ScVMnCo (P4mm)

The starting structure is that of TiFe (Pm-3m), with Ti replaced by equal parts of Sc and V and Fe replaced by equal parts of Mn and Co in one ordered arrangement.

Quantum ESPRESSO relaxed the cell in PBEsol, with GBRV 1.5 ultrasoft PBEsol pseudopotentials, cutoffs of 40 Ry for the orbitals and 320 Ry for the density, and Gaussian smearing of 0.1 eV. A copy was also relaxed with the machine-learned potential MACE-MPA-0.

Computing times, on virtual CPUs of a shared server
Method | k-points | One run
PBEsol (Quantum ESPRESSO) | 13×13×6 | 83 s on 2 CPUs
MACE-MPA-0 | n/a | under 1 s on 1 CPU
One run is the wall time to compute the 4-atom cell from scratch, at fixed geometry with those k-points, plus any analysis of its bands, orbitals and charges, which differs between methods.

The density of states is a broadened average over interpolated bands, and can be 20% or more from the value at the Fermi level itself. The orbitals' densities at the program's own Fermi level add up to more than the PBEsol density of states. Two such values in three are over 10% too low, and some by half. The properties listed below are for a state with no moment on Co or Mn. The formation energy's elemental references include antiferromagnetic fcc Mn. The Fermi velocity is from interpolated bands, which at times puts it 10 to 20% too low.

The crystal is tetragonal (P4mm). Its primitive cell in extended XYZ format, in Å:
4
Lattice="2.9242 0 0 0 2.9242 0 0 0 6.0541" pbc="T T T"
Sc 0 0 6.046
V 0 0 2.964
Mn 1.462 1.462 1.73
Co 1.462 1.462 4.396

Property | PBEsol | MACE-MPA-0
Formation energy (eV/atom) | −0.171 | −0.167
Volume per atom (Å³) | 12.94 | 13.56
Bulk modulus (GPa) | n/a | 132
Density of states at E_F (states/eV per atom) | 0.44 | n/a
Highest phonon at Γ (cm⁻¹) | n/a | 241
Mean Fermi velocity (10⁵ m/s) | 2.3 | n/a

It has no band gap in PBEsol. With 17×17×8 k-points in place of 13×13×6, PBEsol gives a mean Fermi velocity of 2.5 × 10⁵ m/s.

At 0 K, PBEsol in the program VASP finds no imaginary vibration at the zone centre.